Relaxed structures: Li2PbGeCl6

In Li2PbGeCl6, every Li atom was replaced by Na, Cu or Ag. Each began in the structure of Li2PbGeCl6, and the atoms and the lattice relaxed within its symmetry.

Li2PbGeCl6 (R3), relaxed in HISS (our DFT code):
{"group": "R3", "cell": {"a": 6.882, "c": 18.355}, "sites": [["Cl", "9b", 0.0135, 0.4101, 0.7557], ["Cl", "9b", 0.0196, 0.5876, 0.2583], ["Ge", "3a", 0, 0, 0.6687], ["Li", "3a", 0, 0, 0.0007], ["Li", "3a", 0, 0, 0.4757], ["Pb", "3a", 0, 0, 0.1874]]}

Li2PbGeCl6 (R3), relaxed in LDA (SIESTA):
{"group": "R3", "cell": {"a": 6.597, "c": 16.946}, "sites": [["Cl", "9b", 0.0069, 0.3891, 0.7491], ["Cl", "9b", 0.0114, 0.5885, 0.2517], ["Ge", "3a", 0, 0, 0.6868], ["Li", "3a", 0, 0, 0.4865], ["Li", "3a", 0, 0, 0.9969], ["Pb", "3a", 0, 0, 0.2017]]}

Na2PbGeCl6 (R3), relaxed in HSE06 (our DFT code):
{"group": "R3", "cell": {"a": 7.3, "c": 19.528}, "sites": [["Cl", "9b", 0.0218, 0.2983, 0.0921], ["Cl", "9b", 0.0357, 0.7489, 0.5939], ["Ge", "3a", 0, 0, 0.6649], ["Na", "3a", 0, 0, 0.4801], ["Na", "3a", 0, 0, 0.9934], ["Pb", "3a", 0, 0, 0.1782]]}

Na2PbGeCl6 (R3), relaxed in r2SCAN (our DFT code):
{"group": "R3", "cell": {"a": 7.225, "c": 18.96}, "sites": [["Cl", "9b", 0.0156, 0.2999, 0.0909], ["Cl", "9b", 0.0323, 0.7433, 0.5931], ["Ge", "3a", 0, 0, 0.6684], ["Na", "3a", 0, 0, 0.48], ["Na", "3a", 0, 0, 0.9923], ["Pb", "3a", 0, 0, 0.1819]]}

Na2PbGeCl6 (R3), relaxed in r2SCAN+rVV10 (our DFT code):
{"group": "R3", "cell": {"a": 7.127, "c": 18.448}, "sites": [["Cl", "9b", 0.0388, 0.3651, 0.5773], ["Cl", "9b", 0.0692, 0.6938, 0.0744], ["Ge", "3a", 0, 0, 0.3265], ["Na", "3a", 0, 0, 0.0094], ["Na", "3a", 0, 0, 0.5202], ["Pb", "3a", 0, 0, 0.8143]]}

Na2PbGeCl6 (R3), relaxed in LDA (SIESTA):
{"group": "R3", "cell": {"a": 6.954, "c": 17.758}, "sites": [["Cl", "9b", 0.0041, 0.3068, 0.9135], ["Cl", "9b", 0.0619, 0.6907, 0.0772], ["Ge", "3a", 0, 0, 0.3151], ["Na", "3a", 0, 0, 0.0121], ["Na", "3a", 0, 0, 0.52], ["Pb", "3a", 0, 0, 0.8065]]}

Cu2PbGeCl6 (R-3), relaxed in PBEsol (our DFT code):
{"group": "R-3", "cell": {"a": 6.684, "c": 19.313}, "sites": [["Cl", "18f", 0.0034, 0.351, 0.587], ["Cu", "6c", 0, 0, 0.255], ["Ge", "3a", 0, 0, 0], ["Pb", "3b", 0, 0, 0.5]]}

Cu2PbGeCl6 (R-3), relaxed in r2SCAN (our DFT code):
{"group": "R-3", "cell": {"a": 6.761, "c": 19.378}, "sites": [["Cl", "18f", 0.0036, 0.6524, 0.0869], ["Cu", "6c", 0, 0, 0.245], ["Ge", "3b", 0, 0, 0.5], ["Pb", "3a", 0, 0, 0]]}

Cu2PbGeCl6 (R-3), relaxed in r2SCAN+rVV10 (our DFT code):
{"group": "R-3", "cell": {"a": 6.764, "c": 18.873}, "sites": [["Cl", "18f", 0.0031, 0.3524, 0.5864], ["Cu", "6c", 0, 0, 0.2541], ["Ge", "3a", 0, 0, 0], ["Pb", "3b", 0, 0, 0.5]]}

Ag2PbGeCl6 (R3), relaxed in PBEsol (our DFT code):
{"group": "R3", "cell": {"a": 6.98, "c": 18.291}, "sites": [["Ag", "3a", 0, 0, 0.4726], ["Ag", "3a", 0, 0, 0.99], ["Cl", "9b", 0.0057, 0.3095, 0.0895], ["Cl", "9b", 0.0313, 0.7309, 0.5928], ["Ge", "3a", 0, 0, 0.6766], ["Pb", "3a", 0, 0, 0.188]]}

Ag2PbGeCl6 (R3), relaxed in r2SCAN+rVV10 (our DFT code):
{"group": "R3", "cell": {"a": 7.115, "c": 17.981}, "sites": [["Ag", "3a", 0, 0, 0.4651], ["Ag", "3a", 0, 0, 0.9884], ["Cl", "9b", 0.0067, 0.3026, 0.0921], ["Cl", "9b", 0.0346, 0.7383, 0.5926], ["Ge", "3a", 0, 0, 0.6746], ["Pb", "3a", 0, 0, 0.192]]}

Ag2PbGeCl6 (R3), relaxed in HISS (our DFT code):
{"group": "R3", "cell": {"a": 7.184, "c": 19.25}, "sites": [["Ag", "3a", 0, 0, 0.0081], ["Ag", "3a", 0, 0, 0.5351], ["Cl", "9b", 0.0523, 0.3685, 0.5719], ["Cl", "9b", 0.0818, 0.7088, 0.0721], ["Ge", "3a", 0, 0, 0.3345], ["Pb", "3a", 0, 0, 0.8159]]}
